Orthorhombic PtRh2Al3 from first principles

This crystal was built from PtCu2Al3 (Fmm2; itself made from Al2Cu by substitution) by replacing Cu by Rh.

We optimised the atoms and lattice with plane-wave r2SCAN in VASP, keeping the symmetry. For comparison we relaxed it with PBEsol (VASP) and the machine-learned potential PET-OMat-S.

Computing times, on virtual CPUs of a shared Intel Xeon server
Method | k-points | One run
r2SCAN (VASP) | 11×11×11 | not given
r2SCAN (GPAW) | 11×11×11 | 12 min on 8 CPUs
PBEsol (VASP) | 11×11×11 | not given
r2SCAN+rVV10 (VASP) | 11×11×11 | not given
PET-OMat-S | n/a | under 1 s on 1 CPU
One run is the wall time to compute the 6-atom cell from scratch, at fixed geometry with those k-points, plus any analysis of its bands, orbitals and charges, which differs between methods.

The cell's proportions changed by 24% as it relaxed. A machine-learned potential finds that this structure, once disturbed, distorts and gains at least 132 meV per atom. The density of states is a broadened average over interpolated bands, and can be 20% or more from the value at the Fermi level itself. A review of the runs doubts the density of states from r2SCAN (VASP) and r2SCAN+rVV10 (VASP), as the average over energy may be far from the value at the Fermi level itself, and can even change the other way.

The crystal is orthorhombic (Fmm2). Its primitive cell in extended XYZ format, in Å:
6
Lattice="0 4.2789 4.0649 2.7758 0 4.0649 2.7758 4.2789 0" pbc="T T T"
Al 2.776 4.279 2.644
Al 2.776 6.667 4.135
Al 2.776 1.891 4.135
Rh 1.388 2.139 2.113
Rh 4.164 6.418 6.178
Pt 2.776 4.279 5.185

At 0 K, PET-OMat-S finds it unstable, with imaginary vibration at the zone centre (down to 88i cm⁻¹).

Property | r2SCAN | PBEsol | PET-OMat-S
Formation energy (eV/atom) | −0.608 | −0.559 | −0.592
Volume per atom (Å³) | 16.09 | 15.33 | 15.78
Density of states at E_F (states/eV per atom) | 0.43 | 0.54 | n/a

It has no band gap in r2SCAN, and the states at the Fermi level are mainly Rh d and Pt d.